In3Al2GaN5P (Cm)

In3Al2GaN5P was derived from In3Ga3N5As (Cm; itself made from InN by substitution) by replacing 66.7% of the Ga by Al in an ordered pattern, then replacing As by P.

VASP relaxed the cell in r2SCAN, with PBE PAW potentials (N, Al, P, Ga_d, In_d), a 520 eV cutoff, Gaussian smearing of 0.1 eV. A copy was also relaxed with PBEsol (VASP) and the machine-learned potential PET-OMat-S.

Computing times, on virtual CPUs of a shared Intel Xeon server
Method | k-points | One run
r2SCAN (VASP) | 10×10×4 | 3.4 min on 8 CPUs
PBEsol (VASP) | 10×10×4 | 3.5 min on 4 CPUs
HSE06 (VASP) | 5×5×2 | 15 min on 16 CPUs
PET-OMat-S | n/a | under 1 s on 1 CPU
One run is the wall time to compute the 12-atom cell from scratch, at fixed geometry with those k-points, plus any analysis of its bands, orbitals and charges, which differs between methods.

The formation energy's elemental references include orthorhombic P.

The crystal is monoclinic, Cm (No. 8), with a = 12.886 Å, b = 3.424 Å, c = 8.217 Å, β = 106.8°. Its sites are N 2a (0.2749, 0, 0.397), 2a (0.9669, 0, 0.367), 2a (0.9380, 0, 0.719), 2a (0.6421, 0, 0.674), 2a (0.3209, 0, 0.020); Al 2a (0.3823, 0, 0.281), 2a (0.0501, 0, 0.614); Ga 2a (0.7366, 0, 0.931); P 2a (0.6101, 0, 0.069); In 2a (0.1035, 0, 0.266), 2a (0.7786, 0, 0.550), 2a (0.4362, 0, 0.872). Al has 4 N at 1.88 to 2.06 Å; Ga has 3 N at 2.05 to 2.11 and 1 P at 2.24 Å.

At 0 K, PET-OMat-S finds no imaginary vibration in a supercell of 24 atoms.

Method | Formation energy (eV/atom) | Volume per atom (Å³) | Bulk modulus (GPa)
r2SCAN | −0.432 | 14.46 | n/a
PBEsol | −0.342 | 14.37 | n/a
PET-OMat-S | −0.287 | 14.80 | 118

It has no band gap in r2SCAN.